Relaxed structures: Sb2S3

A uniaxial stress strained Sb2S3 along [100]. Positive strain is tensile. The atoms and the rest of the lattice relaxed, so that the only stress is the imposed one.

Sb2S3 (C2/m), -1.5% uniaxial strain along [100], relaxed in PBE+D3(BJ) (VASP):
{"group": "C2/m", "cell": {"a": 13.804, "b": 3.805, "c": 9.082, "beta": 96.07}, "sites": [["S", "4i", 0.069, 0.5, 0.3578], ["S", "4i", 0.142, 0.5, 0.9921], ["S", "4i", 0.1614, 0, 0.6547], ["Sb", "4i", 0.0125, 0, 0.7939], ["Sb", "4i", 0.2367, 0, 0.1918]]}

Sb2S3 (C2/m), -3% uniaxial strain along [100], relaxed in PBE+D3(BJ) (VASP):
{"group": "C2/m", "cell": {"a": 13.592, "b": 3.813, "c": 9.187, "beta": 96.83}, "sites": [["S", "4i", 0.0722, 0.5, 0.3604], ["S", "4i", 0.1398, 0.5, 0.9901], ["S", "4i", 0.1607, 0, 0.6573], ["Sb", "4i", 0.0095, 0, 0.792], ["Sb", "4i", 0.237, 0, 0.189]]}

Sb2S3 (C2/m), -4.5% uniaxial strain along [100], relaxed in PBE+D3(BJ) (VASP):
{"group": "C2/m", "cell": {"a": 13.388, "b": 3.822, "c": 9.379, "beta": 98.67}, "sites": [["S", "4i", 0.0793, 0.5, 0.3634], ["S", "4i", 0.137, 0.5, 0.9882], ["S", "4i", 0.1555, 0, 0.6626], ["Sb", "4i", 0.0029, 0, 0.7901], ["Sb", "4i", 0.2403, 0, 0.1846]]}

Sb2S3 (C2/m), -4.5% uniaxial strain along [100], other dimensions held, relaxed in PBE+D3(BJ) (VASP):
{"group": "C2/m", "cell": {"a": 13.384, "b": 3.796, "c": 8.998, "beta": 95.39}, "sites": [["S", "4i", 0.07, 0.5, 0.3629], ["S", "4i", 0.1386, 0.5, 0.9894], ["S", "4i", 0.1661, 0, 0.6494], ["Sb", "4i", 0.0125, 0, 0.7913], ["Sb", "4i", 0.2334, 0, 0.1935]]}
